Crystal record: GeMnAlO4 (Pnma)

The starting structure is that of MnFeSiO4 (Pnma), with Fe replaced by Al, and Si replaced by Ge.

VASP relaxed the atoms and the lattice in PBE+U, with PBE PAW potentials (O, Al, Mn_pv, Ge_d), a 520 eV cutoff, Gaussian smearing of 0.05 eV, U = 3.9 eV on Mn d and 2×4×5 k-points along the computed cell's own vectors. r2SCAN was run once at that geometry, with no U, from the same starting spins. The spins are collinear and spin–orbit coupling is left out, so no moment has an orbital part. An atom's moment is the part within a sphere round it, so the atoms' moments needn't add up to the cell's. In a test, such moments on V to Ni lay typically 0.2 to 0.4 μB from measured ordered moments. In a test, a search of spin orders like the one below ended with antiparallel spins for three in four known antiferromagnets, and with parallel ones for seven in eight ferromagnets.

Computing times, on virtual CPUs of a shared Intel Xeon server
Method | k-points | Work | Runs | Total CPU time
PBE+U (VASP) | 2×4×5 | 1 cell of 28 atoms, relaxed | 26 | 15 h
r2SCAN (VASP) | 2×4×5 | 1 cell of 28 atoms, fixed geometry | 1 | 89 min
A total includes any relaxation, mostly from another method's geometry, and further runs for band edges, spin states, other properties or references, whose cells and meshes can differ.

A machine-learned potential finds that the relaxed structure, once disturbed, distorts and gains about 130 meV per atom or more. The PBE+U formation energy is against the pure elements, each relaxed by the same method but with no U on Mn. It includes the fitted corrections of Wang et al. (2021) that the Materials Project uses: −0.687 eV for each O and −1.668 eV for each Mn. In a test on known compounds, such values lay typically 0.05 eV per atom from measured enthalpies, and over 0.18 in one case of ten. It doesn't show whether the crystal is stable against other compounds.

The crystal is orthorhombic (Pnma). Its 28-atom cell in POSCAR format:
GeMnAlO4
1.0
9.7444 0 0
0 6.223 0
0 0 5.4527
O Al Mn Ge
16 4 4 4
Direct
0.3348 0 0.7603
0.8348 0.5 0.7397
0.6652 0.5 0.2397
0.1652 0 0.2603
0.6652 0 0.2397
0.1652 0.5 0.2603
0.3348 0.5 0.7603
0.8348 0 0.7397
0.0658 0.75 0.6533
0.5658 0.75 0.8467
0.9342 0.25 0.3467
0.4342 0.25 0.1533
0.39 0.75 0.3443
0.89 0.75 0.1557
0.61 0.25 0.6557
0.11 0.25 0.8443
0.2055 0.75 0.4259
0.7055 0.75 0.0741
0.7945 0.25 0.5741
0.2945 0.25 0.9259
0.5 0 0.5
0 0.5 0
0.5 0.5 0.5
0 0 0
0.3815 0.75 0.9533
0.8815 0.75 0.5467
0.6185 0.25 0.0467
0.1185 0.25 0.4533

Spin moments in μB, in the same order of atoms:
PBE+U: −0.06 0.06 −0.06 0.06 −0.06 0.06 −0.06 0.06 0.00 0.00 0.00 0.00 −0.09 0.09 −0.09 0.09 0.00 0.00 0.00 0.00 4.56 −4.56 4.56 −4.56 −0.18 0.18 −0.18 0.18
r2SCAN: −0.06 0.06 −0.06 0.06 −0.06 0.06 −0.06 0.06 −0.02 0.02 −0.02 0.02 −0.09 0.09 −0.09 0.09 0.00 0.00 0.00 0.00 4.46 −4.46 4.46 −4.46 −0.21 0.21 −0.21 0.21

Property | Method and value
Net spin moment of the 28-atom cell | PBE+U gives 0.00 μB, r2SCAN gives 0.00 μB
Formation energy | PBE+U gives −2.216 eV/atom
Volume | PBE+U gives 11.81 Å³ per atom

In PBE+U the state given has antiparallel spins that cancel, and a gap at the computed k-points. Its spins started with sizes of 5 μB on Mn. The crystal was first relaxed from a start with parallel spins, and two other patterns of signs were then tried at that geometry. The lower lay 27 meV per atom of Mn below the first state, so it was relaxed in its turn and is the one given. The first had parallel spins, with a net moment of 17.90 μB for this cell. An order that wasn't tried may lie lower. The relaxation kept the symmetry of the atoms and their starting spins. Any distortions of under 0.02 Å were then averaged out.